Relaxed structures: ScN

Biaxial strain was applied to ScN in the (001) plane. Positive strain is tensile. The atoms and the rest of the lattice relaxed, so that the only stress is the imposed one.

ScN (Fm-3m), -1% biaxial strain in the (001) plane, relaxed in PBEsol (Quantum ESPRESSO):
{"group": "I4/mmm", "cell": {"a": 3.126, "c": 4.487}, "sites": [["N", "2b", 0, 0, 0.5], ["Sc", "2a", 0, 0, 0]]}

ScN (Fm-3m), -2% biaxial strain in the (001) plane, relaxed in PBEsol (Quantum ESPRESSO):
{"group": "I4/mmm", "cell": {"a": 3.094, "c": 4.511}, "sites": [["N", "2b", 0, 0, 0.5], ["Sc", "2a", 0, 0, 0]]}

ScN (Fm-3m), -3% biaxial strain in the (001) plane, relaxed in PBEsol (Quantum ESPRESSO):
{"group": "I4/mmm", "cell": {"a": 3.063, "c": 4.535}, "sites": [["N", "2b", 0, 0, 0.5], ["Sc", "2a", 0, 0, 0]]}

ScN (Fm-3m), -3% biaxial strain in the (001) plane, other dimensions held, relaxed in PBEsol (Quantum ESPRESSO):
{"group": "I4/mmm", "cell": {"a": 3.063, "c": 4.465}, "sites": [["N", "2b", 0, 0, 0.5], ["Sc", "2a", 0, 0, 0]]}
